Relaxed structures: Ag2GaAl4

In Ag2GaAl4, one Ag atom in 8 was replaced by Zn, Cd or Pb. All runs used one cell of 28 atoms, in which the atoms and the lattice relaxed.

Ag2GaAl4 (R-3m), relaxed in r2SCAN:
{"group": "R-3m", "cell": {"a": 2.935, "c": 46.245}, "sites": [["Ag", "6c", 0, 0, 0.4286], ["Al", "6c", 0, 0, 0.143], ["Al", "6c", 0, 0, 0.2859], ["Ga", "3a", 0, 0, 0]]}

Ag2GaAl4 (R-3m), relaxed in PBEsol:
{"group": "R-3m", "cell": {"a": 2.943, "c": 45.773}, "sites": [["Ag", "6c", 0, 0, 0.4287], ["Al", "6c", 0, 0, 0.1428], ["Al", "6c", 0, 0, 0.2855], ["Ga", "3a", 0, 0, 0]]}

Ag2GaAl4 (R-3m), relaxed in HSE06:
{"group": "R-3m", "cell": {"a": 2.971, "c": 46.131}, "sites": [["Ag", "6c", 0, 0, 0.4287], ["Al", "6c", 0, 0, 0.143], ["Al", "6c", 0, 0, 0.2856], ["Ga", "3a", 0, 0, 0]]}

Zn substituting for Ag in Ag2GaAl4 (R-3m), 1 in 8, relaxed in r2SCAN:
{"group": "R3m", "cell": {"a": 5.858, "c": 46.239}, "sites": [["Ag", "3a", 0, 0, 0.5714], ["Ag", "9b", 0.0003, 0.5001, 0.5713], ["Ag", "9b", 0.0004, 0.5002, 0.4286], ["Al", "3a", 0, 0, 0.1427], ["Al", "3a", 0, 0, 0.2857], ["Al", "3a", 0, 0, 0.7142], ["Al", "3a", 0, 0, 0.8568], ["Al", "9b", 0, 0.5, 0.286], ["Al", "9b", 0.0007, 0.5004, 0.8569], ["Al", "9b", 0.0023, 0.5011, 0.1427], ["Al", "9b", 0.1685, 0.3369, 0.0478], ["Ga", "3a", 0, 0, 0.0004], ["Ga", "9b", 0.0015, 0.5008, 0.0001], ["Zn", "3a", 0, 0, 0.4289]]}

Zn substituting for Ag in Ag2GaAl4 (R-3m), 1 in 8, relaxed in PBEsol:
{"group": "R3m", "cell": {"a": 5.874, "c": 45.783}, "sites": [["Ag", "3a", 0, 0, 0.4288], ["Ag", "9b", 0.1668, 0.3337, 0.7621], ["Ag", "9b", 0.1669, 0.3337, 0.9047], ["Al", "3a", 0, 0, 0.143], ["Al", "3a", 0, 0, 0.2854], ["Al", "3a", 0, 0, 0.7147], ["Al", "3a", 0, 0, 0.8576], ["Al", "9b", 0.0037, 0.5019, 0.2851], ["Al", "9b", 0.1667, 0.3334, 0.0479], ["Al", "9b", 0.1671, 0.3343, 0.4761], ["Al", "9b", 0.1679, 0.3357, 0.1908], ["Ga", "3a", 0, 0, 0.9996], ["Ga", "9b", 0.1672, 0.3344, 0.3333], ["Zn", "3a", 0, 0, 0.571]]}

Zn substituting for Ag in Ag2GaAl4 (R-3m), 1 in 8, relaxed in HSE06:
{"group": "R3m", "cell": {"a": 5.923, "c": 46.25}, "sites": [["Ag", "3a", 0, 0, 0.4288], ["Ag", "9b", 0.1668, 0.3336, 0.7621], ["Ag", "9b", 0.1669, 0.3337, 0.9046], ["Al", "3a", 0, 0, 0.1431], ["Al", "3a", 0, 0, 0.2856], ["Al", "3a", 0, 0, 0.7145], ["Al", "3a", 0, 0, 0.8573], ["Al", "9b", 0.0036, 0.5018, 0.2854], ["Al", "9b", 0.1668, 0.3336, 0.0477], ["Al", "9b", 0.1673, 0.3347, 0.4763], ["Al", "9b", 0.1678, 0.3356, 0.1905], ["Ga", "3a", 0, 0, 0.9997], ["Ga", "9b", 0.1672, 0.3344, 0.3333], ["Zn", "3a", 0, 0, 0.5708]]}

Cd substituting for Ag in Ag2GaAl4 (R-3m), 1 in 8, relaxed in r2SCAN:
{"group": "R3m", "cell": {"a": 5.864, "c": 46.804}, "sites": [["Ag", "3a", 0, 0, 0.9286], ["Ag", "9b", 0.0003, 0.5001, 0.9284], ["Ag", "9b", 0.1667, 0.3334, 0.4045], ["Al", "3a", 0, 0, 0.2143], ["Al", "3a", 0, 0, 0.3567], ["Al", "3a", 0, 0, 0.6419], ["Al", "3a", 0, 0, 0.7859], ["Al", "9b", 0.0051, 0.5025, 0.3556], ["Al", "9b", 0.1672, 0.3343, 0.5478], ["Al", "9b", 0.1673, 0.3346, 0.9758], ["Al", "9b", 0.1689, 0.3378, 0.1206], ["Cd", "3a", 0, 0, 0.0712], ["Ga", "3a", 0, 0, 0.5011], ["Ga", "9b", 0.0012, 0.5006, 0.5006]]}

Cd substituting for Ag in Ag2GaAl4 (R-3m), 1 in 8, relaxed in PBEsol:
{"group": "R3m", "cell": {"a": 5.873, "c": 46.42}, "sites": [["Ag", "3a", 0, 0, 0.5712], ["Ag", "9b", 0, 0.5, 0.429], ["Ag", "9b", 0.1669, 0.3337, 0.9048], ["Al", "3a", 0, 0, 0.1429], ["Al", "3a", 0, 0, 0.2853], ["Al", "3a", 0, 0, 0.7146], ["Al", "3a", 0, 0, 0.8583], ["Al", "9b", 0.0011, 0.5005, 0.2851], ["Al", "9b", 0.0013, 0.5006, 0.8577], ["Al", "9b", 0.0048, 0.5024, 0.7132], ["Al", "9b", 0.1693, 0.3386, 0.4775], ["Cd", "3a", 0, 0, 0.4289], ["Ga", "3a", 0, 0, 0.9988], ["Ga", "9b", 0.1673, 0.3346, 0.3328]]}

Cd substituting for Ag in Ag2GaAl4 (R-3m), 1 in 8, relaxed in HSE06:
{"group": "R3m", "cell": {"a": 5.921, "c": 46.941}, "sites": [["Ag", "3a", 0, 0, 0.5711], ["Ag", "9b", 0.0001, 0.5, 0.4291], ["Ag", "9b", 0.1668, 0.3337, 0.9048], ["Al", "3a", 0, 0, 0.1433], ["Al", "3a", 0, 0, 0.2854], ["Al", "3a", 0, 0, 0.7143], ["Al", "3a", 0, 0, 0.8582], ["Al", "9b", 0.0012, 0.5006, 0.2853], ["Al", "9b", 0.0014, 0.5007, 0.8575], ["Al", "9b", 0.0051, 0.5025, 0.7129], ["Al", "9b", 0.1694, 0.3387, 0.4778], ["Cd", "3a", 0, 0, 0.429], ["Ga", "3a", 0, 0, 0.9987], ["Ga", "9b", 0.1672, 0.3343, 0.3328]]}

Pb substituting for Ag in Ag2GaAl4 (R-3m), 1 in 8, relaxed in r2SCAN:
{"group": "R3m", "cell": {"a": 5.91, "c": 47.117}, "sites": [["Ag", "3a", 0, 0, 0.4283], ["Ag", "9b", 0.0002, 0.5001, 0.571], ["Ag", "9b", 0.0009, 0.5005, 0.428], ["Al", "3a", 0, 0, 0.1403], ["Al", "3a", 0, 0, 0.286], ["Al", "3a", 0, 0, 0.7149], ["Al", "3a", 0, 0, 0.8566], ["Al", "9b", 0.0122, 0.5061, 0.8537], ["Al", "9b", 0.1674, 0.3349, 0.0484], ["Al", "9b", 0.1676, 0.3352, 0.475], ["Al", "9b", 0.1718, 0.3435, 0.6225], ["Ga", "3a", 0, 0, 0.0026], ["Ga", "9b", 0.0014, 0.5007, 0.0015], ["Pb", "3a", 0, 0, 0.5707]]}

Pb substituting for Ag in Ag2GaAl4 (R-3m), 1 in 8, relaxed in PBEsol:
{"group": "R3m", "cell": {"a": 5.92, "c": 46.708}, "sites": [["Ag", "3a", 0, 0, 0.4286], ["Ag", "9b", 0.0002, 0.5001, 0.5708], ["Ag", "9b", 0.0011, 0.5006, 0.4282], ["Al", "3a", 0, 0, 0.1401], ["Al", "3a", 0, 0, 0.2853], ["Al", "3a", 0, 0, 0.7152], ["Al", "3a", 0, 0, 0.857], ["Al", "9b", 0.0131, 0.5065, 0.854], ["Al", "9b", 0.1675, 0.3351, 0.0488], ["Al", "9b", 0.1677, 0.3353, 0.4748], ["Al", "9b", 0.1724, 0.3448, 0.6221], ["Ga", "3a", 0, 0, 0.0027], ["Ga", "9b", 0.0022, 0.5011, 0.0014], ["Pb", "3a", 0, 0, 0.5708]]}

Pb substituting for Ag in Ag2GaAl4 (R-3m), 1 in 8, relaxed in HSE06:
{"group": "R3m", "cell": {"a": 5.964, "c": 47.232}, "sites": [["Ag", "3a", 0, 0, 0.5715], ["Ag", "9b", 0.1668, 0.3335, 0.7625], ["Ag", "9b", 0.1671, 0.3341, 0.9051], ["Al", "3a", 0, 0, 0.1434], ["Al", "3a", 0, 0, 0.2847], ["Al", "3a", 0, 0, 0.7141], ["Al", "3a", 0, 0, 0.8598], ["Al", "9b", 0.0016, 0.5008, 0.2847], ["Al", "9b", 0.0017, 0.5009, 0.8583], ["Al", "9b", 0.0103, 0.5052, 0.7111], ["Al", "9b", 0.1735, 0.347, 0.4796], ["Ga", "3a", 0, 0, 0.9973], ["Ga", "9b", 0.167, 0.334, 0.3318], ["Pb", "3a", 0, 0, 0.4297]]}
